Relaxed structures: BiRu2AlO6

In BiRu2AlO6, one Al atom in 4 was replaced by Ge or In. All runs used one cell of 40 atoms, in which the atoms and the lattice relaxed.

Ge substituting for Al in BiRu2AlO6 (R3), 1 in 4, spin-polarized, relaxed in r2SCAN:
{"group": "R3", "cell": {"a": 10.413, "c": 14.619}, "sites": [["Al", "9b", 0.0007, 0.5031, 0.983], ["Bi", "3a", 0, 0, 0.4974], ["Bi", "9b", 0.1642, 0.8295, 0.8295], ["Ge", "3a", 0, 0, 0.9835], ["O", "9b", 0.0005, 0.833, 0.3723], ["O", "9b", 0.0013, 0.3377, 0.0374], ["O", "9b", 0.0362, 0.6809, 0.2269], ["O", "9b", 0.0398, 0.1831, 0.2262], ["O", "9b", 0.1499, 0.4618, 0.2274], ["O", "9b", 0.1502, 0.024, 0.8922], ["O", "9b", 0.1622, 0.1604, 0.0396], ["O", "9b", 0.1641, 0.6677, 0.3733], ["Ru", "3a", 0, 0, 0.2946], ["Ru", "3a", 0, 0, 0.7852], ["Ru", "9b", 0.0016, 0.4966, 0.2945], ["Ru", "9b", 0.1649, 0.334, 0.1215]]}

Ge substituting for Al in BiRu2AlO6 (R3), 1 in 4, spin-polarized, relaxed in PBEsol:
{"group": "R3", "cell": {"a": 10.407, "c": 14.448}, "sites": [["Al", "9b", 0.0005, 0.5016, 0.9837], ["Bi", "3a", 0, 0, 0.4956], ["Bi", "9b", 0.1642, 0.8307, 0.8299], ["Ge", "3a", 0, 0, 0.9847], ["O", "9b", 0.0005, 0.331, 0.3723], ["O", "9b", 0.0394, 0.6823, 0.226], ["O", "9b", 0.0401, 0.1841, 0.2252], ["O", "9b", 0.1473, 0.4614, 0.2272], ["O", "9b", 0.1506, 0.0257, 0.8918], ["O", "9b", 0.1654, 0.1648, 0.0405], ["O", "9b", 0.1661, 0.6681, 0.0388], ["O", "9b", 0.1671, 0.166, 0.7069], ["Ru", "3a", 0, 0, 0.2933], ["Ru", "3a", 0, 0, 0.7855], ["Ru", "9b", 0.002, 0.4988, 0.2943], ["Ru", "9b", 0.1652, 0.3348, 0.1211]]}

In substituting for Al in BiRu2AlO6 (R3), 1 in 4, spin-polarized, relaxed in r2SCAN:
{"group": "R3", "cell": {"a": 10.603, "c": 14.263}, "sites": [["Al", "9b", 0.0021, 0.496, 0.9825], ["Bi", "3a", 0, 0, 0.4957], ["Bi", "9b", 0.014, 0.5047, 0.5017], ["In", "3a", 0, 0, 0.0031], ["O", "9b", 0.002, 0.8089, 0.0455], ["O", "9b", 0.0041, 0.3359, 0.3754], ["O", "9b", 0.0088, 0.8429, 0.3712], ["O", "9b", 0.0336, 0.1847, 0.2204], ["O", "9b", 0.0456, 0.6934, 0.2233], ["O", "9b", 0.1408, 0.4604, 0.2245], ["O", "9b", 0.1605, 0.036, 0.8921], ["O", "9b", 0.17, 0.1617, 0.704], ["Ru", "3a", 0, 0, 0.2874], ["Ru", "3a", 0, 0, 0.7883], ["Ru", "9b", 0.0119, 0.513, 0.2937], ["Ru", "9b", 0.1687, 0.3406, 0.1184]]}

In substituting for Al in BiRu2AlO6 (R3), 1 in 4, spin-polarized, relaxed in PBEsol:
{"group": "R3", "cell": {"a": 10.593, "c": 14.072}, "sites": [["Al", "9b", 0.0005, 0.4969, 0.9834], ["Bi", "3a", 0, 0, 0.4958], ["Bi", "9b", 0.0089, 0.503, 0.5037], ["In", "3a", 0, 0, 0.0037], ["O", "9b", 0.0002, 0.331, 0.7082], ["O", "9b", 0.0038, 0.8381, 0.3699], ["O", "9b", 0.0381, 0.1869, 0.22], ["O", "9b", 0.0456, 0.6886, 0.2232], ["O", "9b", 0.1416, 0.6678, 0.7129], ["O", "9b", 0.1426, 0.4615, 0.2246], ["O", "9b", 0.1602, 0.0364, 0.8887], ["O", "9b", 0.166, 0.1622, 0.7061], ["Ru", "3a", 0, 0, 0.2874], ["Ru", "3a", 0, 0, 0.7869], ["Ru", "9b", 0.0094, 0.5093, 0.2932], ["Ru", "9b", 0.1704, 0.3425, 0.1187]]}
